Relaxed structures: HfTi3Ga2

One point defect at a time was put into HfTi3Ga2: Ga vacancy (next to 1 Hf and 8 Ti); Ti-on-Ga antisite (next to 1 Hf and 8 Ti); Ti interstitial. The perfect cell has 24 atoms. Its lattice was held, and the atoms relaxed.

A neutral Ga vacancy (next to 1 Hf and 8 Ti) in HfTi3Ga2 (Pmc21), 24-atom cell, relaxed in r2SCAN:
23
Lattice="-7.0048 0 0 3.5024 0 7.1429 0 8.3421 0" pbc="T T T"
Ti -3.502 5.67 0.617
Ti 0 5.106 0.746
Ga -3.502 3.243 1.426
Ga -5.378 7.345 1.425
Ga -1.627 7.345 1.425
Ti -5.608 1.803 2.101
Ti -1.397 1.803 2.101
Ti -5.183 4.923 3.023
Ti -1.822 4.923 3.023
Hf -3.502 7.57 3.544
Hf 0 7.565 3.621
Ti -3.502 2.684 4.01
Ti 0 2.859 4.088
Ga -1.698 0.996 4.874
Ga 1.698 0.996 4.874
Ga -3.502 5.007 5.143
Ga 0 5.176 5.113
Ti -1.85 6.842 5.964
Ti 1.85 6.842 5.964
Ti -1.639 3.379 6.418
Ti 1.639 3.379 6.418
Hf -3.502 0.758 6.921
Hf 0 0.696 7.141

A neutral Ga vacancy (next to 1 Hf and 8 Ti) in HfTi3Ga2 (Pmc21), 24-atom cell, relaxed in PBEsol:
23
Lattice="-6.8792 0 0 3.4396 0 7.1149 0 8.3346 0" pbc="T T T"
Hf -3.44 0.693 0.022
Ti -3.44 5.677 0.604
Ti 0 5.065 0.75
Ga -3.44 3.258 1.407
Ga -5.309 7.331 1.432
Ga -1.57 7.331 1.432
Ti -5.505 1.773 2.102
Ti -1.375 1.773 2.102
Ti -5.09 4.92 2.99
Ti -1.789 4.92 2.99
Hf -3.44 7.549 3.539
Hf 0 7.529 3.643
Ti -3.44 2.694 3.977
Ti 0 2.882 4.046
Ga -1.658 1.006 4.851
Ga 1.658 1.006 4.851
Ga -3.44 5.01 5.118
Ga 0 5.17 5.098
Ti -1.824 6.865 5.953
Ti 1.824 6.865 5.953
Ti -1.619 3.365 6.376
Ti 1.619 3.365 6.376
Hf -3.44 0.782 6.902

A neutral Ti-on-Ga antisite (next to 1 Hf and 8 Ti) in HfTi3Ga2 (Pmc21), 24-atom cell, relaxed in r2SCAN:
24
Lattice="-7.0048 0 0 3.5024 0 7.1429 0 8.3421 0" pbc="T T T"
Hf -3.502 0.698 0.012
Ti 0 5.507 0.528
Ti -3.502 5.607 0.529
Ti 0 3.253 1.323
Ga -5.272 7.316 1.438
Ga -1.733 7.316 1.438
Ga -3.502 3.208 1.458
Ti -5.344 1.495 2.315
Ti -1.661 1.495 2.315
Ti -5.216 4.89 2.943
Ti -1.788 4.89 2.943
Hf -3.502 7.604 3.557
Hf 0 7.584 3.574
Ti 0 2.819 4.045
Ti -3.502 2.7 4.125
Ga -1.698 0.995 4.962
Ga 1.698 0.995 4.962
Ga -3.502 5.103 5.013
Ga 0 5.185 5.03
Ti -1.803 6.891 5.948
Ti 1.803 6.891 5.948
Ti -1.63 3.473 6.391
Ti 1.63 3.473 6.391
Hf -3.502 0.72 7.073

A neutral Ti-on-Ga antisite (next to 1 Hf and 8 Ti) in HfTi3Ga2 (Pmc21), 24-atom cell, relaxed in PBEsol:
24
Lattice="-6.8792 0 0 3.4396 0 7.1149 0 8.3346 0" pbc="T T T"
Hf -3.44 0.711 0.031
Ti 0 5.499 0.505
Ti -3.44 5.583 0.507
Ti 0 3.234 1.323
Ga -3.44 3.205 1.446
Ga -5.171 7.298 1.444
Ga -1.709 7.298 1.444
Ti -5.236 1.471 2.317
Ti -1.643 1.471 2.317
Ti -5.137 4.887 2.899
Ti -1.742 4.887 2.899
Hf -3.44 7.598 3.563
Hf 0 7.571 3.578
Ti 0 2.819 4.018
Ti -3.44 2.721 4.092
Ga -1.671 1.008 4.954
Ga 1.671 1.008 4.954
Ga -3.44 5.106 4.978
Ga 0 5.18 4.997
Ti -1.771 6.904 5.935
Ti 1.771 6.904 5.935
Ti -1.608 3.468 6.363
Ti 1.608 3.468 6.363
Hf -3.44 0.718 7.069

A neutral Ti interstitial in HfTi3Ga2 (Pmc21), 24-atom cell, relaxed in r2SCAN:
25
Lattice="-7.0048 0 0 3.5024 0 7.1429 0 8.3421 0" pbc="T T T"
Ti -1.681 2.683 0.038
Hf -6.884 0.501 0.085
Hf -3.483 0.501 0.085
Ti -3.401 5.389 0.432
Ti 0.038 5.389 0.432
Ga -1.681 7.145 1.422
Ga -5.184 7.1 1.478
Ga -3.687 3.088 1.609
Ga 0.325 3.088 1.609
Ti -1.681 1.412 2.334
Ti -5.184 1.223 2.544
Ti -1.681 4.641 2.653
Ti -5.184 4.85 3.006
Hf -3.404 7.589 3.554
Hf 0.041 7.589 3.554
Ti -3.43 2.661 4.219
Ti 0.067 2.661 4.219
Ga -3.088 5.166 4.819
Ga -0.274 5.166 4.819
Ga -1.681 0.948 5.049
Ga 1.821 0.92 5.114
Ti 1.821 4.186 5.766
Ti 1.821 6.697 5.792
Ti -1.681 6.924 6.004
Ti -1.681 3.323 6.483

A neutral Ti interstitial in HfTi3Ga2 (Pmc21), 24-atom cell, relaxed in PBEsol:
25
Lattice="-6.8792 0 0 3.4396 0 7.1149 0 8.3346 0" pbc="T T T"
Ti -1.651 2.674 0.025
Hf -6.764 0.501 0.096
Hf -3.418 0.501 0.096
Ti -3.356 5.372 0.423
Ti 0.054 5.372 0.423
Ga -1.651 7.126 1.415
Ga -5.091 7.079 1.489
Ga -3.639 3.078 1.598
Ga 0.337 3.078 1.598
Ti -1.651 1.404 2.333
Ti -5.091 1.2 2.543
Ti -1.651 4.62 2.592
Ti -5.091 4.851 3.01
Hf -3.342 7.582 3.555
Hf 0.04 7.582 3.555
Ti -3.392 2.677 4.206
Ti 0.09 2.677 4.206
Ga -2.997 5.167 4.788
Ga -0.305 5.167 4.788
Ga -1.651 0.966 5.029
Ga 1.789 0.905 5.105
Ti 1.789 4.226 5.744
Ti 1.789 6.682 5.762
Ti -1.651 6.951 5.999
Ti -1.651 3.313 6.436
